Relaxed structures: InGa2As3

In InGa2As3, every As atom was replaced by P or Sb. Each began in the structure of InGa2As3, and the atoms and the lattice relaxed within its symmetry.

InGa2P3 (P3m1), held on the lattice of InGa2As3, relaxed in PBE (VASP):
{"group": "P3m1", "cell": {"a": 4.17, "c": 10.243}, "sites": [["Ga", "1b", "1/3", "2/3", 0.6617], ["Ga", "1c", "2/3", "1/3", 0.3408], ["In", "1a", 0, 0, 0.9994], ["P", "1a", 0, 0, 0.262], ["P", "1b", "1/3", "2/3", 0.903], ["P", "1c", "2/3", "1/3", 0.5832]]}
